Relaxed structures: YCoRuGe2

The amount of As in YCoRuGe2 was varied, by putting it in place of one Ge atom in cells of 25 and 10 atoms. In each cell the atoms and the lattice relaxed.

YCoRuGe2 (I-4m2), relaxed in LDA (Quantum ESPRESSO):
{"group": "I-4m2", "cell": {"a": 4.007, "c": 9.91}, "sites": [["Co", "2c", 0, 0.5, 0.25], ["Ge", "4e", 0, 0, 0.3732], ["Ru", "2d", 0, 0.5, 0.75], ["Y", "2a", 0, 0, 0]]}

YCoRuGe2 (I-4m2), relaxed in r2SCAN+SOC (our DFT code):
{"group": "I-4m2", "cell": {"a": 4.073, "c": 10.027}, "sites": [["Co", "2c", 0, 0.5, 0.25], ["Ge", "4e", 0, 0, 0.3718], ["Ru", "2d", 0, 0.5, 0.75], ["Y", "2a", 0, 0, 0]]}

YCoRuGe2 (I-4m2), relaxed in HSE06 (our DFT code):
{"group": "I-4m2", "cell": {"a": 4.087, "c": 9.897}, "sites": [["Co", "2c", 0, 0.5, 0.25], ["Ge", "4e", 0, 0, 0.3697], ["Ru", "2d", 0, 0.5, 0.75], ["Y", "2a", 0, 0, 0]]}

As substituting for Ge in YCoRuGe2 (I-4m2), 10% As, relaxed in r2SCAN (our DFT code):
25
Lattice="-6.0914 -2.0338 5.0291 2.0304 -6.101 5.0291 -2.0304 6.101 5.0291" pbc="T T T"
Ru 0.012 -2.029 2.511
Co -2.035 0.006 2.508
Ge -0.002 0.001 3.741
Y -6.09 -2.033 5.035
Y -2.03 -2.034 5.011
Y -2.03 2.033 5.031
Ge -4.053 -4.071 6.306
Ge -0.001 -4.068 6.308
Ge -4.06 0 6.308
Ge -0.007 0.003 6.306
Ge -4.061 4.067 6.348
Ru -6.091 0 7.543
Co -4.056 2.028 7.537
Ru -2.03 -4.056 7.554
Co -4.042 -2.033 7.552
Co -0.019 -2.034 7.552
Ru -2.031 -0.012 7.554
Ge -2.032 -6.104 8.769
As -2.03 -2.034 8.772
Ge -6.089 2.032 8.771
Ge -2.029 2.036 8.769
Y -4.062 -4.068 10.064
Y -4.061 0.001 10.06
Ru -4.073 -2.038 12.569
Co -6.091 0 12.57

As substituting for Ge in YCoRuGe2 (I-4m2), 10% As, relaxed in PBEsol (our DFT code):
25
Lattice="-6.0442 -2.0178 5.0134 2.0147 -6.0533 5.0134 -2.0147 6.0533 5.0134" pbc="T T T"
Ru 0.011 -2.013 2.501
Co -2.02 0.006 2.498
Ge -0.004 0.001 3.742
Y -6.043 -2.017 5.017
Y -2.015 -2.018 4.998
Y -2.014 2.018 5.015
Ge -4.02 -4.038 6.274
Ge -0.002 -4.034 6.276
Ge -4.028 -0.002 6.276
Ge -0.009 0.002 6.274
Ge -4.029 4.036 6.31
Ru -2.013 -4.025 7.534
Co -4.011 -2.017 7.533
Co -0.018 -2.018 7.533
Ru -6.044 0 7.519
Ru -2.016 -0.01 7.534
Co -4.024 2.012 7.512
Ge -2.016 -6.059 8.754
As -2.015 -2.018 8.755
Ge -6.04 2.017 8.756
Ge -2.014 2.023 8.754
Y -4.03 -4.036 10.031
Y -4.03 0 10.028
Ru -4.041 -2.023 12.528
Co -6.044 0 12.531

As substituting for Ge in YCoRuGe2 (I-4m2), 10% As, relaxed in r2SCAN+SOC (our DFT code):
25
Lattice="-6.0912 -2.0336 5.0297 2.0303 -6.1007 5.0297 -2.0303 6.1007 5.0297" pbc="T T T"
Ru 0.012 -2.029 2.511
Co -2.035 0.006 2.508
Ge -0.002 0.001 3.742
Y -6.09 -2.033 5.036
Y -2.03 -2.034 5.011
Y -2.03 2.032 5.032
Ge -4.053 -4.07 6.306
Ge -0.001 -4.067 6.308
Ge -4.06 0 6.308
Ge -0.008 0.003 6.306
Ge -4.061 4.067 6.348
Ru -6.091 0 7.544
Co -4.056 2.028 7.538
Ru -2.029 -4.055 7.555
Co -4.042 -2.033 7.553
Co -0.019 -2.034 7.553
Ru -2.031 -0.012 7.555
Ge -2.032 -6.103 8.771
As -2.03 -2.034 8.774
Ge -6.089 2.032 8.772
Ge -2.029 2.036 8.771
Y -4.062 -4.068 10.065
Y -4.061 0.001 10.062
Ru -4.073 -2.038 12.571
Co -6.091 0 12.571

As substituting for Ge in YCoRuGe2 (I-4m2), 10% As, relaxed in HSE06 (our DFT code):
25
Lattice="-6.1064 -2.0385 4.9682 2.0354 -6.1154 4.9682 -2.0354 6.1154 4.9682" pbc="T T T"
Ru 0.009 -2.036 2.479
Co -2.041 0.004 2.476
Ge -0.003 0 3.676
Y -6.104 -2.039 4.975
Y -2.035 -2.038 4.951
Y -2.036 2.037 4.968
Ge -4.065 -4.081 6.249
Ge -0.006 0.004 6.249
Ge -0.001 -4.078 6.251
Ge -4.07 0.001 6.251
Ge -4.071 4.077 6.279
Co -4.065 2.035 7.444
Ru -2.035 -4.06 7.465
Co -4.049 -2.038 7.463
Co -0.022 -2.039 7.463
Ru -6.106 0 7.453
Ru -2.036 -0.017 7.465
Ge -2.037 -6.116 8.644
Ge -6.103 2.038 8.644
Ge -2.034 2.039 8.644
As -2.035 -2.038 8.654
Y -4.073 -4.076 9.943
Y -4.071 0.001 9.937
Ru -4.08 -2.041 12.416
Co -6.106 0 12.419

As substituting for Ge in YCoRuGe2 (I-4m2), 25% As, relaxed in r2SCAN (our DFT code):
10
Lattice="4.0446 4.0592 0 4.0436 -4.0581 0 2.0223 2.0296 -5.0505" pbc="T T T"
Y 6.066 2.03 -5.038
Ge 4.044 0.001 -3.788
Ge 4.045 4.059 -3.741
Co 4.06 -2.024 -2.525
Ru 2.03 0.011 -2.519
Ru 6.058 -0.01 -2.519
Co 4.029 2.025 -2.525
As 2.022 2.03 -1.289
Ge 6.066 2.03 -1.292
Y 4.045 4.059 -0.015

As substituting for Ge in YCoRuGe2 (I-4m2), 25% As, relaxed in PBEsol (our DFT code):
10
Lattice="4.0149 4.0288 0 4.0145 -4.0284 0 2.0074 2.0144 -5.031" pbc="T T T"
Y 6.022 2.015 -5.023
Ge 4.015 0 -3.781
Ge 4.015 4.029 -3.743
Co 4.03 -2.01 -2.513
Ru 2.014 0.009 -2.509
Ru 6.015 -0.009 -2.509
Co 3.999 2.01 -2.513
As 2.007 2.014 -1.277
Ge 6.022 2.015 -1.274
Y 4.015 4.029 -0.013

As substituting for Ge in YCoRuGe2 (I-4m2), 25% As, relaxed in LDA (Quantum ESPRESSO):
10
Lattice="3.9824 3.9969 0 3.9819 -3.9964 0 1.9912 1.9985 -4.9912" pbc="T T T"
Y 5.973 1.999 -4.984
Ge 3.982 0 -3.754
Ge 3.982 3.997 -3.711
Co 3.994 -1.993 -2.496
Ru 1.999 0.006 -2.491
Ru 5.965 -0.005 -2.491
Co 3.971 1.994 -2.496
As 1.991 1.998 -1.261
Ge 5.973 1.999 -1.262
Y 3.982 3.997 -0.011

As substituting for Ge in YCoRuGe2 (I-4m2), 25% As, relaxed in r2SCAN+SOC (our DFT code):
10
Lattice="4.0445 4.0589 0 4.0435 -4.0579 0 2.0222 2.0295 -5.051" pbc="T T T"
Y 6.066 2.03 -5.039
Ge 4.044 0 -3.789
Ge 4.044 4.059 -3.742
Co 4.059 -2.024 -2.526
Ru 2.03 0.011 -2.52
Ru 6.058 -0.01 -2.52
Co 4.029 2.025 -2.526
As 2.022 2.029 -1.289
Ge 6.066 2.03 -1.291
Y 4.044 4.059 -0.014

As substituting for Ge in YCoRuGe2 (I-4m2), 25% As, relaxed in HSE06 (our DFT code):
10
Lattice="4.0508 4.0635 0 4.0488 -4.0615 0 2.0254 2.0318 -4.9915" pbc="T T T"
Y 6.075 2.033 -4.975
Ge 4.05 0.001 -3.731
Ge 4.051 4.064 -3.688
Co 4.069 -2.025 -2.495
Ru 2.031 0.017 -2.489
Ru 6.068 -0.015 -2.489
Co 4.031 2.027 -2.495
As 2.025 2.032 -1.281
Ge 6.075 2.033 -1.296
Y 4.051 4.064 -0.02
